Relaxed structures from a DFT study of Nb on In's site in ZnInGaO4 (R3m)

They can include metastable forms and reference structures, such as a clean host or a free molecule. Learned potentials proposed many of the starting structures, and made any amorphous part.

A periodic cell (Ga9In8NbO36Zn9, charge +2), relaxed in r2SCAN:
63
Lattice="-4.966 -8.6013 0 4.966 -8.6013 0 -1.6553 -4.7785 8.5883" pbc="T T T"
Zn -4.961 -8.605 0
Zn -3.295 -5.737 0.029
Zn -1.644 -2.878 0.03
Zn 0.006 -11.471 0.073
O 0.006 -15.26 0.51
O -1.669 -12.436 0.542
O -3.283 -9.574 0.523
O 3.287 -9.578 0.512
O 0.003 -9.54 0.542
O 1.659 -6.693 0.547
O 1.679 -12.438 0.572
O -1.653 -6.689 0.573
O 0 -3.827 0.573
O -0.001 -17.201 2.38
Ga -0.001 -15.307 2.476
Ga -1.651 -12.423 2.506
Ga 1.655 -12.423 2.528
O 0.003 -11.469 2.458
Ga -3.321 -9.55 2.479
Ga 0.001 -9.56 2.507
Ga 3.325 -9.547 2.48
Ga -1.66 -6.695 2.541
Ga 1.665 -6.695 2.523
Ga 0.003 -3.815 2.542
O -1.636 -14.347 2.56
O 1.636 -14.349 2.581
O -3.308 -11.452 2.573
O 3.314 -11.444 2.579
O -1.667 -8.61 2.572
O 1.675 -8.612 2.562
O 0.005 -5.737 2.571
O -1.49 -18.059 4.501
O -0.004 -15.485 4.5
O -3.277 -15.31 4.518
O -4.968 -12.393 4.524
O -1.626 -12.409 4.459
O 1.636 -12.412 4.472
O 0.002 -9.59 4.46
O -3.467 -9.467 4.493
O -1.683 -6.704 4.524
In -1.66 -14.302 5.496
In 1.662 -14.311 5.508
In -3.285 -11.481 5.488
In 3.294 -11.487 5.509
In -1.632 -8.616 5.488
In 1.625 -8.611 5.497
Nb -0.008 -17.194 5.646
In -0.003 -11.468 5.551
In -0.002 -5.732 5.573
O -1.506 -16.333 6.616
O -3.297 -13.364 6.591
O -0.003 -13.428 6.558
O -1.698 -10.487 6.575
O 1.694 -10.485 6.557
O -4.952 -10.336 6.598
O -3.456 -7.744 6.601
O -0.007 -7.664 6.591
O -1.67 -4.77 6.61
Zn -0.002 -13.381 8.544
Zn 1.654 -10.511 8.544
Zn -3.306 -13.374 8.557
Zn -1.657 -10.513 8.571
Zn -0.004 -7.654 8.556

A periodic cell (Ga9In8NbO36Zn9, charge +2), relaxed in r2SCAN:
63
Lattice="-4.966 -8.6013 0 4.966 -8.6013 0 -1.6553 -4.7785 8.5883" pbc="T T T"
Zn -3.313 -11.472 0.015
Zn -1.655 -8.6 0.015
O 0.026 -15.315 0.507
O -1.635 -12.419 0.531
O 0.003 -9.582 0.53
O 3.343 -9.571 0.506
O -1.68 -6.672 0.548
O -0.029 -3.813 0.548
O 1.663 -12.432 0.569
O -3.352 -9.534 0.556
O 1.653 -6.692 0.556
Ga 0.008 -15.27 2.433
Ga 3.296 -9.575 2.433
O -1.633 -14.343 2.503
Ga -1.642 -12.423 2.515
Ga 1.651 -12.422 2.525
O -3.303 -11.462 2.511
O 0.002 -11.47 2.532
Ga -3.291 -9.568 2.466
Ga 0.005 -9.569 2.515
O -1.657 -8.611 2.511
O 1.673 -8.617 2.503
Ga -1.666 -6.691 2.523
Ga 1.664 -6.695 2.527
Ga -0.004 -3.813 2.523
O 1.639 -14.343 2.565
O 3.308 -11.45 2.564
O -0.001 -5.733 2.556
O -0.005 -17.2 2.729
O -1.597 -18.105 4.483
O -0.017 -15.369 4.483
O -3.27 -15.315 4.501
O -4.951 -12.382 4.502
O -1.666 -12.435 4.48
O 1.654 -12.423 4.479
O -3.37 -9.522 4.484
O 0.003 -9.542 4.48
O -1.683 -6.724 4.502
Nb -0.005 -17.201 5.221
In 1.664 -14.316 5.536
In -0.003 -11.466 5.513
In 3.299 -11.485 5.537
In 0.006 -5.736 5.502
In -1.676 -14.312 5.583
In -3.298 -11.494 5.576
In -1.625 -8.599 5.576
In 1.625 -8.595 5.583
O -1.473 -16.351 6.511
O -4.968 -10.296 6.501
O -3.499 -7.751 6.5
O -3.333 -13.389 6.633
O 0.004 -13.404 6.584
O -1.677 -10.5 6.596
O 1.678 -10.504 6.584
O -0.003 -7.619 6.633
O -1.645 -4.784 6.568
Zn -1.623 -16.269 8.529
Zn -4.953 -10.474 8.505
Zn -3.34 -7.68 8.506
Zn -1.652 -4.782 8.498
Zn -0.008 -13.378 8.563
Zn -1.658 -10.514 8.586
Zn 1.646 -10.511 8.564

A periodic cell (Ga25In24NbO100Zn25, charge +2), relaxed in r2SCAN:
175
Lattice="-8.2766 -4.7785 8.5883 0 9.557 8.5883 -8.2766 4.7785 -8.5883" pbc="T T T"
O -8.273 4.778 -6.164
Ga -9.912 3.832 -6.109
Ga -6.633 3.831 -6.106
Ga -8.274 6.67 -6.11
O -9.767 3.917 -4.081
O -6.776 3.914 -4.081
O -8.274 6.502 -4.08
In -13.252 1.904 -3.059
In -9.947 1.895 -3.07
In -6.6 1.895 -3.074
In -3.296 1.904 -3.058
In -11.61 4.77 -3.073
In -4.939 4.77 -3.074
In -9.936 7.671 -3.072
In -6.612 7.67 -3.07
In -8.274 10.526 -3.059
Nb -8.278 4.781 -2.937
O -11.54 2.893 -2.018
O -5.006 2.892 -2.017
O -8.273 3.057 -1.977
O -9.763 5.638 -1.973
O -6.782 5.637 -1.977
O -8.274 8.548 -2.019
Zn -11.592 2.862 -0.024
Zn -4.956 2.863 -0.024
Zn -8.274 8.61 -0.024
Zn -8.274 2.866 0.061
Zn -9.931 5.734 0.07
Zn -6.618 5.734 0.061
O -9.936 1.92 0.545
O -6.612 1.92 0.546
O -11.582 4.768 0.545
O -4.967 4.768 0.545
O -9.919 7.648 0.545
O -6.63 7.647 0.545
O -13.246 1.908 0.558
O -3.302 1.908 0.559
O -8.273 4.777 0.572
O -8.275 10.519 0.558
Ga -11.586 -0.959 2.517
Ga -8.274 -0.956 2.522
Ga -4.962 -0.959 2.518
O -9.934 0.003 2.501
O -6.613 0.003 2.503
Ga -13.254 1.903 2.527
Ga -9.937 1.909 2.531
Ga -6.611 1.909 2.531
Ga -3.293 1.903 2.527
O -11.605 2.855 2.525
O -8.274 2.861 2.505
O -4.942 2.855 2.525
Ga -14.899 4.778 2.518
Ga -11.591 4.773 2.531
Ga -8.274 4.778 2.548
Ga -4.957 4.773 2.531
Ga -1.649 4.779 2.518
O -13.24 5.728 2.502
O -9.933 5.736 2.499
O -6.614 5.736 2.505
O -3.308 5.727 2.503
Ga -13.24 7.645 2.522
Ga -3.308 7.645 2.523
Ga -9.927 7.653 2.531
Ga -6.62 7.653 2.531
O -11.579 8.604 2.502
O -8.274 8.624 2.525
O -4.968 8.604 2.501
Ga -11.586 10.515 2.518
Ga -8.274 10.529 2.527
Ga -4.961 10.515 2.518
O -13.263 -0.011 2.558
O -3.283 -0.012 2.558
O -14.917 2.85 2.558
O -1.63 2.851 2.559
O -9.926 11.495 2.557
O -6.621 11.493 2.558
O -11.585 -0.961 4.469
O -8.275 -0.951 4.472
O -4.963 -0.961 4.469
O -13.281 1.888 4.513
O -9.937 1.913 4.482
O -6.611 1.913 4.482
O -3.267 1.887 4.513
O -14.901 4.779 4.469
O -11.587 4.772 4.482
O -8.276 4.779 4.484
O -4.961 4.771 4.482
O -1.649 4.78 4.469
O -13.236 7.643 4.472
O -3.313 7.643 4.472
O -9.925 7.65 4.481
O -6.624 7.651 4.482
O -11.588 10.517 4.47
O -4.959 10.516 4.469
O -8.275 10.56 4.512
In -8.275 -2.869 5.53
In -9.923 0.003 5.548
In -6.626 0.004 5.548
In -13.234 5.738 5.548
In -3.316 5.739 5.548
In -14.897 8.602 5.53
In -11.585 8.594 5.548
In -4.963 8.594 5.548
In -1.652 8.602 5.53
In -11.58 2.87 5.567
In -8.274 2.866 5.561
In -4.969 2.87 5.567
In -9.93 5.735 5.563
In -6.618 5.734 5.561
In -8.275 8.596 5.566
O -9.938 -1.91 6.593
O -6.61 -1.91 6.593
O -11.608 0.948 6.609
O -4.94 0.947 6.61
O -8.275 0.953 6.616
O -13.258 3.808 6.611
O -9.93 3.822 6.617
O -6.619 3.823 6.618
O -3.29 3.807 6.61
O -14.899 6.681 6.593
O -11.588 6.692 6.616
O -8.274 6.691 6.617
O -4.961 6.692 6.616
O -1.65 6.681 6.593
O -13.235 9.564 6.593
O -9.925 9.58 6.61
O -6.624 9.581 6.609
O -3.314 9.563 6.593
Zn -9.931 -1.912 8.554
Zn -6.618 -1.912 8.554
Zn -11.579 0.956 8.584
Zn -8.275 0.953 8.584
Zn -4.97 0.956 8.584
Zn -13.236 3.828 8.586
Zn -9.927 3.824 8.587
Zn -6.621 3.824 8.587
Zn -3.312 3.828 8.585
Zn -14.897 6.689 8.555
Zn -11.588 6.692 8.584
Zn -8.274 6.688 8.587
Zn -4.962 6.691 8.585
Zn -1.653 6.689 8.555
Zn -13.24 9.558 8.555
Zn -9.932 9.552 8.585
Zn -6.617 9.553 8.584
Zn -3.309 9.558 8.555
O -8.275 -2.858 9.114
O -9.932 -0.017 9.146
O -6.617 -0.017 9.145
O -11.589 2.864 9.141
O -8.274 2.862 9.143
O -4.958 2.864 9.141
O -13.256 5.741 9.145
O -9.934 5.737 9.142
O -6.615 5.737 9.143
O -3.293 5.74 9.146
O -14.887 8.596 9.116
O -11.598 8.612 9.145
O -8.274 8.607 9.141
O -4.951 8.612 9.146
O -1.661 8.597 9.114
O -8.273 0.952 11.091
Ga -8.274 2.868 11.107
O -9.931 3.821 11.09
O -6.616 3.821 11.09
Ga -9.928 5.733 11.107
Ga -6.62 5.733 11.107
O -11.587 6.691 11.091
O -8.273 6.692 11.09
O -4.96 6.691 11.092
O -8.275 2.868 13.054
O -9.929 5.733 13.054
O -6.62 5.734 13.054
O -8.274 4.778 15.179
Zn -8.273 4.778 17.136

A periodic cell (Ga9In8NbO36Zn9, charge +2), relaxed in HSE06:
63
Lattice="-4.966 -8.6013 0 4.966 -8.6013 0 -1.6553 -4.7785 8.5883" pbc="T T T"
Zn -3.298 -5.731 0.029
Zn -1.652 -2.88 0.03
Zn 0.008 -11.473 0.073
O 0.005 -15.264 0.515
O -1.667 -12.434 0.547
O -3.289 -9.57 0.528
O 3.29 -9.576 0.516
O 0.002 -9.544 0.547
O 1.657 -6.692 0.549
O 1.676 -12.437 0.585
O -1.656 -6.687 0.574
O -0.002 -3.824 0.574
O 0 -17.202 2.394
Ga 0 -15.309 2.476
Ga -1.652 -12.426 2.506
Ga 1.656 -12.424 2.533
O 0.003 -11.469 2.472
Ga -3.32 -9.551 2.48
Ga 0.003 -9.559 2.506
Ga 3.326 -9.547 2.478
Ga -1.657 -6.697 2.539
Ga 1.667 -6.697 2.522
Ga 0.006 -3.817 2.54
O 1.639 -14.353 2.577
O -1.635 -14.35 2.564
O -3.307 -11.452 2.574
O 3.318 -11.445 2.575
O -1.667 -8.612 2.574
O 1.678 -8.611 2.565
O 0.008 -5.739 2.579
O -1.487 -18.058 4.507
O -0.003 -15.488 4.507
O -3.274 -15.312 4.524
O -4.967 -12.39 4.526
O -1.633 -12.414 4.461
O 1.642 -12.415 4.475
O 0.003 -9.581 4.461
O -3.472 -9.464 4.501
O -1.685 -6.706 4.527
In -1.658 -14.309 5.499
In 1.659 -14.315 5.509
In -3.287 -11.474 5.49
In -0.002 -11.467 5.54
In 3.295 -11.48 5.51
In -1.638 -8.618 5.49
In 1.632 -8.611 5.498
Nb -0.009 -17.194 5.633
In 0.001 -5.734 5.574
O -0.003 -13.423 6.548
O 1.691 -10.487 6.548
O -1.483 -16.346 6.603
O -3.296 -13.363 6.582
O -1.693 -10.49 6.563
O -4.956 -10.313 6.586
O -3.478 -7.753 6.587
O -0.006 -7.665 6.582
O -1.67 -4.769 6.592
Zn -0.004 -13.381 8.545
Zn 1.653 -10.509 8.545
Zn -3.307 -13.373 8.559
Zn -1.66 -10.51 8.571
Zn -0.004 -7.653 8.559
Zn -1.653 -4.78 8.58

A periodic cell (Ga9In8NbO36Zn9, charge +1, net moment 1 μB), relaxed in HSE06:
63
Lattice="-4.966 -8.6013 0 4.966 -8.6013 0 -1.6553 -4.7785 8.5883" pbc="T T T"
Zn 0.007 -11.472 0.01
O 0.007 -15.272 0.532
O -3.293 -9.566 0.543
O 3.298 -9.572 0.532
O -1.66 -12.43 0.552
O 1.668 -12.431 0.573
O 0.003 -9.55 0.552
O -1.663 -6.686 0.562
O 1.659 -6.692 0.555
O -0.006 -3.817 0.562
O 0.004 -17.203 2.43
Ga 0.003 -15.303 2.5
O -1.638 -14.345 2.546
Ga -1.648 -12.426 2.513
Ga 1.656 -12.423 2.526
O 0.003 -11.469 2.493
Ga -3.313 -9.554 2.503
Ga 0.007 -9.56 2.513
Ga 3.324 -9.552 2.5
O 1.673 -8.609 2.546
Ga -1.657 -6.691 2.529
Ga 1.664 -6.693 2.523
O 0.004 -5.734 2.531
Ga 0.002 -3.817 2.529
O 1.645 -14.344 2.56
O -3.306 -11.462 2.551
O 3.314 -11.453 2.559
O -1.656 -8.606 2.55
O -1.555 -18.093 4.501
O -0.005 -15.411 4.502
O -3.303 -15.294 4.495
O -4.967 -12.411 4.5
O -1.639 -12.424 4.471
O 1.651 -12.421 4.476
O 0.008 -9.57 4.471
O -3.39 -9.509 4.495
O -1.665 -6.694 4.5
In -1.66 -14.328 5.53
In 1.661 -14.324 5.529
In -3.294 -11.478 5.518
In 0.002 -11.468 5.547
In 3.304 -11.477 5.529
In -1.637 -8.609 5.519
In 1.647 -8.599 5.529
Nb 0.004 -17.204 5.584
In -0.001 -5.732 5.564
O -1.58 -16.289 6.587
O -3.305 -13.37 6.593
O 0.002 -13.401 6.571
O -1.67 -10.503 6.583
O 1.676 -10.501 6.572
O -4.957 -10.405 6.569
O -3.396 -7.704 6.569
O -0.003 -7.652 6.593
O -1.662 -4.772 6.599
Zn -6.618 -13.381 8.587
Zn -3.307 -13.375 8.569
Zn 0 -13.381 8.557
Zn -4.962 -10.503 8.577
Zn -1.658 -10.51 8.578
Zn 1.657 -10.512 8.558
Zn -3.316 -7.653 8.577
Zn -0.002 -7.65 8.569

A periodic cell (Ga9In8NbO36Zn9, charge +2), relaxed in DD-RSH-CAM:
63
Lattice="-4.966 -8.6013 0 4.966 -8.6013 0 -1.6553 -4.7785 8.5883" pbc="T T T"
Zn -3.299 -5.726 0.035
Zn -1.656 -2.882 0.037
Zn 0.012 -11.475 0.083
O 0.006 -15.265 0.526
O -3.29 -9.569 0.538
O 3.291 -9.576 0.527
O -1.665 -12.434 0.56
O 1.676 -12.437 0.602
O 0.003 -9.545 0.559
O -1.657 -6.687 0.586
O 1.657 -6.692 0.562
O -0.003 -3.824 0.586
O 0 -17.202 2.397
Ga 0 -15.31 2.478
Ga -1.652 -12.425 2.51
Ga 1.656 -12.424 2.539
O 0.002 -11.469 2.476
Ga -3.322 -9.55 2.481
Ga 0.003 -9.559 2.51
Ga 3.327 -9.547 2.48
Ga -1.658 -6.697 2.544
Ga 1.668 -6.697 2.527
Ga 0.006 -3.817 2.544
O -1.634 -14.35 2.563
O 1.638 -14.353 2.575
O -3.307 -11.451 2.572
O 3.318 -11.444 2.574
O -1.668 -8.612 2.571
O 1.679 -8.612 2.563
O 0.008 -5.739 2.579
O -1.488 -18.058 4.507
O -0.004 -15.487 4.507
O -3.273 -15.312 4.526
O -4.967 -12.389 4.527
O -1.636 -12.415 4.46
O 1.643 -12.416 4.475
O 0.002 -9.578 4.461
O -3.47 -9.465 4.501
O -1.686 -6.707 4.528
In -1.657 -14.307 5.492
In 1.658 -14.313 5.503
In -3.286 -11.475 5.485
In -0.003 -11.467 5.527
In 3.294 -11.481 5.504
In -1.637 -8.618 5.485
In 1.631 -8.612 5.492
Nb -0.008 -17.195 5.618
In 0 -5.734 5.566
O -0.003 -13.42 6.535
O -1.691 -10.491 6.55
O 1.688 -10.489 6.534
O -1.473 -16.351 6.589
O -3.297 -13.365 6.572
O -4.957 -10.304 6.572
O -3.486 -7.757 6.574
O -0.005 -7.663 6.572
O -1.669 -4.77 6.581
Zn -0.004 -13.382 8.548
Zn 1.654 -10.509 8.548
Zn -3.306 -13.373 8.564
Zn -1.66 -10.51 8.576
Zn -0.003 -7.654 8.564
Zn -1.654 -4.78 8.585

A periodic cell (Ga9In8NbO36Zn9, charge +1, net moment 1 μB), relaxed in DD-RSH-CAM:
63
Lattice="-4.966 -8.6013 0 4.966 -8.6013 0 -1.6553 -4.7785 8.5883" pbc="T T T"
Zn 0.008 -11.473 0.015
Zn -4.963 -8.603 0.005
O 0.008 -15.272 0.544
O 3.298 -9.572 0.544
O -1.659 -12.43 0.565
O 1.668 -12.431 0.585
O -3.293 -9.566 0.555
O 0.004 -9.55 0.564
O -1.663 -6.686 0.574
O 1.659 -6.692 0.567
O -0.006 -3.817 0.574
O 0.004 -17.203 2.433
Ga 0.003 -15.304 2.505
O -1.638 -14.345 2.545
Ga -1.648 -12.426 2.519
Ga 1.656 -12.423 2.531
O -3.306 -11.462 2.549
O 0.004 -11.469 2.494
Ga -3.314 -9.553 2.507
Ga 0.006 -9.56 2.519
Ga 3.324 -9.551 2.505
O -1.657 -8.606 2.549
O 1.673 -8.61 2.545
Ga -1.657 -6.692 2.535
Ga 1.664 -6.693 2.529
O 0.004 -5.735 2.53
Ga 0.002 -3.817 2.535
O 1.645 -14.344 2.558
O 3.314 -11.453 2.557
O -1.559 -18.096 4.503
O -0.004 -15.406 4.503
O -3.301 -15.295 4.496
O -4.967 -12.411 4.501
O -1.641 -12.424 4.472
O 1.653 -12.422 4.477
O 0.007 -9.568 4.472
O -3.387 -9.511 4.496
O -1.665 -6.694 4.5
In -1.661 -14.326 5.521
In 1.662 -14.322 5.521
In -3.295 -11.48 5.51
In 0.003 -11.468 5.534
In 3.303 -11.479 5.52
In -1.636 -8.607 5.511
In 1.646 -8.599 5.52
Nb 0.003 -17.203 5.569
In 0 -5.732 5.554
O -1.578 -16.29 6.573
O -3.306 -13.371 6.583
O 0.001 -13.399 6.559
O -1.669 -10.503 6.569
O 1.674 -10.501 6.56
O -4.958 -10.403 6.557
O -3.399 -7.704 6.556
O -0.003 -7.651 6.583
O -1.661 -4.773 6.589
Zn -3.307 -13.375 8.573
Zn 0 -13.382 8.561
Zn -4.962 -10.502 8.581
Zn -1.658 -10.51 8.581
Zn 1.657 -10.512 8.561
Zn -3.317 -7.653 8.581
Zn -0.001 -7.65 8.573
